Relaxed structures: InAl4P3As2

Biaxial strain was applied to InAl4P3As2 in the (0001) plane. Positive strain is tensile. Indices refer to the conventional cell of the ordered crystal (R3m). The atoms and the rest of the lattice relaxed, so that the only stress is the imposed one.

InAl4P3As2 (R3m), +0.8% biaxial strain in the (0001) plane, relaxed in PBE (VASP):
{"group": "R3m", "cell": {"a": 4.052, "c": 49.046}, "sites": [["Al", "3a", 0, 0, 0.003], ["Al", "3a", 0, 0, 0.1975], ["Al", "3a", 0, 0, 0.3999], ["Al", "3a", 0, 0, 0.8007], ["As", "3a", 0, 0, 0.4504], ["As", "3a", 0, 0, 0.6529], ["In", "3a", 0, 0, 0.5986], ["P", "3a", 0, 0, 0.0517], ["P", "3a", 0, 0, 0.2458], ["P", "3a", 0, 0, 0.8494]]}

InAl4P3As2 (R3m), +1.6% biaxial strain in the (0001) plane, relaxed in PBE (VASP):
{"group": "R3m", "cell": {"a": 4.084, "c": 48.854}, "sites": [["Al", "3a", 0, 0, 0.1993], ["Al", "3a", 0, 0, 0.6002], ["Al", "3a", 0, 0, 0.8026], ["Al", "3a", 0, 0, 0.9971], ["As", "3a", 0, 0, 0.347], ["As", "3a", 0, 0, 0.5495], ["In", "3a", 0, 0, 0.4016], ["P", "3a", 0, 0, 0.1505], ["P", "3a", 0, 0, 0.754], ["P", "3a", 0, 0, 0.9482]]}

InAl4P3As2 (R3m), +2.4% biaxial strain in the (0001) plane, relaxed in PBE (VASP):
{"group": "R3m", "cell": {"a": 4.116, "c": 48.669}, "sites": [["Al", "3a", 0, 0, 0.1994], ["Al", "3a", 0, 0, 0.6003], ["Al", "3a", 0, 0, 0.8026], ["Al", "3a", 0, 0, 0.9972], ["As", "3a", 0, 0, 0.3469], ["As", "3a", 0, 0, 0.5493], ["In", "3a", 0, 0, 0.4017], ["P", "3a", 0, 0, 0.1504], ["P", "3a", 0, 0, 0.7539], ["P", "3a", 0, 0, 0.9481]]}

InAl4P3As2 (R3m), +2.4% biaxial strain in the (0001) plane, other dimensions held, relaxed in PBE (VASP):
{"group": "R3m", "cell": {"a": 4.116, "c": 49.243}, "sites": [["Al", "3a", 0, 0, 0.1993], ["Al", "3a", 0, 0, 0.6002], ["Al", "3a", 0, 0, 0.8025], ["Al", "3a", 0, 0, 0.9971], ["As", "3a", 0, 0, 0.347], ["As", "3a", 0, 0, 0.5494], ["In", "3a", 0, 0, 0.4016], ["P", "3a", 0, 0, 0.1505], ["P", "3a", 0, 0, 0.754], ["P", "3a", 0, 0, 0.9483]]}
